Relaxed structures: Cd2Zn3S2Te3

Hydrostatic pressure was applied to Cd2Zn3S2Te3. The atoms and the lattice relaxed at each pressure.

Cd2Zn3S2Te3 (R3m), relaxed in r2SCAN+SOC (our DFT code):
{"group": "R3m", "cell": {"a": 4.248, "c": 52.329}, "sites": [["Cd", "3a", 0, 0, 0.2998], ["Cd", "3a", 0, 0, 0.4988], ["S", "3a", 0, 0, 0.1504], ["S", "3a", 0, 0, 0.5475], ["Te", "3a", 0, 0, 0.3533], ["Te", "3a", 0, 0, 0.7548], ["Te", "3a", 0, 0, 0.9426], ["Zn", "3a", 0, 0, 0.106], ["Zn", "3a", 0, 0, 0.7045], ["Zn", "3a", 0, 0, 0.8923]]}

Cd2Zn3S2Te3 (R3m), relaxed in LDA (SIESTA):
{"group": "R3m", "cell": {"a": 4.151, "c": 51.235}, "sites": [["Cd", "3a", 0, 0, 0.501], ["Cd", "3a", 0, 0, 0.7003], ["S", "3a", 0, 0, 0.4522], ["S", "3a", 0, 0, 0.8489], ["Te", "3a", 0, 0, 0.058], ["Te", "3a", 0, 0, 0.2451], ["Te", "3a", 0, 0, 0.6469], ["Zn", "3a", 0, 0, 0.1088], ["Zn", "3a", 0, 0, 0.2956], ["Zn", "3a", 0, 0, 0.8932]]}

Cd2Zn3S2Te3 (R3m), at 0.5 GPa, relaxed in HSE06 (our DFT code):
{"group": "R3m", "cell": {"a": 4.25, "c": 52.362}, "sites": [["Cd", "3a", 0, 0, 0.5011], ["Cd", "3a", 0, 0, 0.7003], ["S", "3a", 0, 0, 0.4525], ["S", "3a", 0, 0, 0.8494], ["Te", "3a", 0, 0, 0.0573], ["Te", "3a", 0, 0, 0.2453], ["Te", "3a", 0, 0, 0.6469], ["Zn", "3a", 0, 0, 0.1076], ["Zn", "3a", 0, 0, 0.2957], ["Zn", "3a", 0, 0, 0.894]]}

Cd2Zn3S2Te3 (R3m), at 0.5 GPa, relaxed in PBEsol (our DFT code):
{"group": "R3m", "cell": {"a": 4.199, "c": 51.751}, "sites": [["Cd", "3a", 0, 0, 0.2999], ["Cd", "3a", 0, 0, 0.4989], ["S", "3a", 0, 0, 0.1506], ["S", "3a", 0, 0, 0.5477], ["Te", "3a", 0, 0, 0.3532], ["Te", "3a", 0, 0, 0.7547], ["Te", "3a", 0, 0, 0.9425], ["Zn", "3a", 0, 0, 0.106], ["Zn", "3a", 0, 0, 0.7044], ["Zn", "3a", 0, 0, 0.8921]]}

Cd2Zn3S2Te3 (R3m), at 0.5 GPa, relaxed in r2SCAN (our DFT code):
{"group": "R3m", "cell": {"a": 4.235, "c": 52.178}, "sites": [["Cd", "3a", 0, 0, 0.2999], ["Cd", "3a", 0, 0, 0.4988], ["S", "3a", 0, 0, 0.1504], ["S", "3a", 0, 0, 0.5476], ["Te", "3a", 0, 0, 0.3533], ["Te", "3a", 0, 0, 0.7548], ["Te", "3a", 0, 0, 0.9425], ["Zn", "3a", 0, 0, 0.106], ["Zn", "3a", 0, 0, 0.7045], ["Zn", "3a", 0, 0, 0.8922]]}

Cd2Zn3S2Te3 (R3m), at 0.5 GPa, relaxed in N12 (VASP):
{"group": "R3m", "cell": {"a": 4.211, "c": 51.883}, "sites": [["Cd", "3a", 0, 0, 0.2999], ["Cd", "3a", 0, 0, 0.4989], ["S", "3a", 0, 0, 0.1503], ["S", "3a", 0, 0, 0.5476], ["Te", "3a", 0, 0, 0.3532], ["Te", "3a", 0, 0, 0.7546], ["Te", "3a", 0, 0, 0.9428], ["Zn", "3a", 0, 0, 0.1058], ["Zn", "3a", 0, 0, 0.7043], ["Zn", "3a", 0, 0, 0.8925]]}

Cd2Zn3S2Te3 (R3m), at 0.5 GPa, relaxed in LDA (SIESTA):
{"group": "R3m", "cell": {"a": 4.141, "c": 51.115}, "sites": [["Cd", "3a", 0, 0, 0.5009], ["Cd", "3a", 0, 0, 0.7003], ["S", "3a", 0, 0, 0.4522], ["S", "3a", 0, 0, 0.8488], ["Te", "3a", 0, 0, 0.0581], ["Te", "3a", 0, 0, 0.2451], ["Te", "3a", 0, 0, 0.647], ["Zn", "3a", 0, 0, 0.1089], ["Zn", "3a", 0, 0, 0.2956], ["Zn", "3a", 0, 0, 0.8932]]}

Cd2Zn3S2Te3 (R3m), at 1 GPa, relaxed in HSE06 (our DFT code):
{"group": "R3m", "cell": {"a": 4.236, "c": 52.221}, "sites": [["Cd", "3a", 0, 0, 0.5011], ["Cd", "3a", 0, 0, 0.7002], ["S", "3a", 0, 0, 0.4525], ["S", "3a", 0, 0, 0.8494], ["Te", "3a", 0, 0, 0.0573], ["Te", "3a", 0, 0, 0.2453], ["Te", "3a", 0, 0, 0.6469], ["Zn", "3a", 0, 0, 0.1077], ["Zn", "3a", 0, 0, 0.2956], ["Zn", "3a", 0, 0, 0.8939]]}

Cd2Zn3S2Te3 (R3m), at 1 GPa, relaxed in PBEsol (our DFT code):
{"group": "R3m", "cell": {"a": 4.185, "c": 51.619}, "sites": [["Cd", "3a", 0, 0, 0.2999], ["Cd", "3a", 0, 0, 0.4989], ["S", "3a", 0, 0, 0.1506], ["S", "3a", 0, 0, 0.5477], ["Te", "3a", 0, 0, 0.3532], ["Te", "3a", 0, 0, 0.7547], ["Te", "3a", 0, 0, 0.9424], ["Zn", "3a", 0, 0, 0.1061], ["Zn", "3a", 0, 0, 0.7045], ["Zn", "3a", 0, 0, 0.892]]}

Cd2Zn3S2Te3 (R3m), at 1 GPa, relaxed in r2SCAN (our DFT code):
{"group": "R3m", "cell": {"a": 4.221, "c": 52.041}, "sites": [["Cd", "3a", 0, 0, 0.5012], ["Cd", "3a", 0, 0, 0.7001], ["S", "3a", 0, 0, 0.4524], ["S", "3a", 0, 0, 0.8496], ["Te", "3a", 0, 0, 0.0575], ["Te", "3a", 0, 0, 0.2452], ["Te", "3a", 0, 0, 0.6467], ["Zn", "3a", 0, 0, 0.1078], ["Zn", "3a", 0, 0, 0.2955], ["Zn", "3a", 0, 0, 0.894]]}

Cd2Zn3S2Te3 (R3m), at 1 GPa, relaxed in N12 (VASP):
{"group": "R3m", "cell": {"a": 4.197, "c": 51.734}, "sites": [["Cd", "3a", 0, 0, 0.2997], ["Cd", "3a", 0, 0, 0.499], ["S", "3a", 0, 0, 0.1506], ["S", "3a", 0, 0, 0.5476], ["Te", "3a", 0, 0, 0.3531], ["Te", "3a", 0, 0, 0.7547], ["Te", "3a", 0, 0, 0.9426], ["Zn", "3a", 0, 0, 0.1061], ["Zn", "3a", 0, 0, 0.7043], ["Zn", "3a", 0, 0, 0.8923]]}

Cd2Zn3S2Te3 (R3m), at 1 GPa, relaxed in LDA (SIESTA):
{"group": "R3m", "cell": {"a": 4.13, "c": 50.999}, "sites": [["Cd", "3a", 0, 0, 0.5009], ["Cd", "3a", 0, 0, 0.7003], ["S", "3a", 0, 0, 0.4522], ["S", "3a", 0, 0, 0.8488], ["Te", "3a", 0, 0, 0.0581], ["Te", "3a", 0, 0, 0.2451], ["Te", "3a", 0, 0, 0.647], ["Zn", "3a", 0, 0, 0.1089], ["Zn", "3a", 0, 0, 0.2956], ["Zn", "3a", 0, 0, 0.8932]]}

Cd2Zn3S2Te3 (R3m), at 1.5 GPa, relaxed in HSE06 (our DFT code):
{"group": "R3m", "cell": {"a": 4.222, "c": 52.085}, "sites": [["Cd", "3a", 0, 0, 0.5011], ["Cd", "3a", 0, 0, 0.7002], ["S", "3a", 0, 0, 0.4524], ["S", "3a", 0, 0, 0.8493], ["Te", "3a", 0, 0, 0.0574], ["Te", "3a", 0, 0, 0.2453], ["Te", "3a", 0, 0, 0.6469], ["Zn", "3a", 0, 0, 0.1078], ["Zn", "3a", 0, 0, 0.2956], ["Zn", "3a", 0, 0, 0.8939]]}

Cd2Zn3S2Te3 (R3m), at 1.5 GPa, relaxed in PBEsol (our DFT code):
{"group": "R3m", "cell": {"a": 4.172, "c": 51.491}, "sites": [["Cd", "3a", 0, 0, 0.2999], ["Cd", "3a", 0, 0, 0.4989], ["S", "3a", 0, 0, 0.1506], ["S", "3a", 0, 0, 0.5477], ["Te", "3a", 0, 0, 0.3532], ["Te", "3a", 0, 0, 0.7547], ["Te", "3a", 0, 0, 0.9423], ["Zn", "3a", 0, 0, 0.1061], ["Zn", "3a", 0, 0, 0.7045], ["Zn", "3a", 0, 0, 0.8919]]}

Cd2Zn3S2Te3 (R3m), at 1.5 GPa, relaxed in r2SCAN (our DFT code):
{"group": "R3m", "cell": {"a": 4.208, "c": 51.91}, "sites": [["Cd", "3a", 0, 0, 0.5012], ["Cd", "3a", 0, 0, 0.7001], ["S", "3a", 0, 0, 0.4524], ["S", "3a", 0, 0, 0.8495], ["Te", "3a", 0, 0, 0.0576], ["Te", "3a", 0, 0, 0.2452], ["Te", "3a", 0, 0, 0.6467], ["Zn", "3a", 0, 0, 0.1079], ["Zn", "3a", 0, 0, 0.2955], ["Zn", "3a", 0, 0, 0.894]]}

Cd2Zn3S2Te3 (R3m), at 1.5 GPa, relaxed in N12 (VASP):
{"group": "R3m", "cell": {"a": 4.184, "c": 51.599}, "sites": [["Cd", "3a", 0, 0, 0.501], ["Cd", "3a", 0, 0, 0.7003], ["S", "3a", 0, 0, 0.4523], ["S", "3a", 0, 0, 0.8494], ["Te", "3a", 0, 0, 0.0575], ["Te", "3a", 0, 0, 0.2453], ["Te", "3a", 0, 0, 0.6469], ["Zn", "3a", 0, 0, 0.1077], ["Zn", "3a", 0, 0, 0.2957], ["Zn", "3a", 0, 0, 0.8938]]}

Cd2Zn3S2Te3 (R3m), at 1.5 GPa, relaxed in r2SCAN+SOC (our DFT code):
{"group": "R3m", "cell": {"a": 4.207, "c": 51.92}, "sites": [["Cd", "3a", 0, 0, 0.5012], ["Cd", "3a", 0, 0, 0.7001], ["S", "3a", 0, 0, 0.4524], ["S", "3a", 0, 0, 0.8495], ["Te", "3a", 0, 0, 0.0576], ["Te", "3a", 0, 0, 0.2452], ["Te", "3a", 0, 0, 0.6467], ["Zn", "3a", 0, 0, 0.1079], ["Zn", "3a", 0, 0, 0.2955], ["Zn", "3a", 0, 0, 0.894]]}

Cd2Zn3S2Te3 (R3m), at 1.5 GPa, relaxed in LDA (SIESTA):
{"group": "R3m", "cell": {"a": 4.12, "c": 50.892}, "sites": [["Cd", "3a", 0, 0, 0.2997], ["Cd", "3a", 0, 0, 0.4991], ["S", "3a", 0, 0, 0.1512], ["S", "3a", 0, 0, 0.5479], ["Te", "3a", 0, 0, 0.353], ["Te", "3a", 0, 0, 0.7549], ["Te", "3a", 0, 0, 0.9418], ["Zn", "3a", 0, 0, 0.1068], ["Zn", "3a", 0, 0, 0.7044], ["Zn", "3a", 0, 0, 0.891]]}
